Orthorhombic Sc3Ti3In2 from first principles

Sc3Ti3In2 was derived from Mg3Ti3In2 (Amm2) by replacing Mg by Sc.

We optimised the atoms and lattice with plane-wave PBEsol in our DFT code, keeping the symmetry. We then ran r2SCAN (VASP) on the result. For comparison we relaxed it with the hybrid HSE06 (our DFT code) and the machine-learned potential PET-OMat-S.

Computing times, on virtual CPUs of a shared AMD EPYC server
Method | k-points | One run
PBEsol (our DFT code) | 8×7×7 | 2.4 min on 1 CPU
r2SCAN (VASP) | 8×7×7 | not given
HSE06 (our DFT code) | 7×6×6 | 96 s on 12 CPUs
PET-OMat-S | n/a | under 1 s on 1 CPU
One run is the wall time to compute the 8-atom cell from scratch, at fixed geometry with those k-points, plus any analysis of its bands, orbitals and charges, which differs between methods.

HSE06 tends to make a metal's bands too wide and its moments too large, so a GGA is often nearer to measurement. The density of states is a broadened average over interpolated bands, and can be 20% or more from the value at the Fermi level itself. The spins were started parallel, and another order may lie lower.

Property | Method and value
Formation energy (eV/atom) | PBEsol gives −0.182, PET-OMat-S gives −0.157
Spin moment per atom (μB) | PBEsol gives 0.24, HSE06 gives 0.84, r2SCAN gives 0.77
Volume per atom (Å³) | PBEsol gives 19.75, PET-OMat-S gives 20.63
Bulk modulus (GPa) | PET-OMat-S gives 72
Density of states at E_F (states/eV per atom) | PBEsol gives 1.49, HSE06 gives 0.33, r2SCAN gives 0.75

It has no band gap in PBEsol, and the states at the Fermi level are mainly Ti d and Sc d. It has none in HSE06 either. Local-orbital LDA in the program CP2K disagrees on the spin moment per atom, giving 0.00 μB.

At 0 K, PET-OMat-S finds no imaginary vibration in a supercell of 64 atoms.

The crystal is orthorhombic (Amm2). Its primitive cell in POSCAR format:
Sc3Ti3In2
1.0
4.8965 0 0
0 3.033 5.3187
0 -3.033 5.3187
Sc Ti In
3 3 2
Direct
0 0.9904 0.9904
0.5 0.8333 0.3399
0.5 0.3399 0.8333
0.5 0.3316 0.3316
0 0.4875 0.019
0 0.019 0.4875
0 0.4992 0.4992
0.5 0.8309 0.8309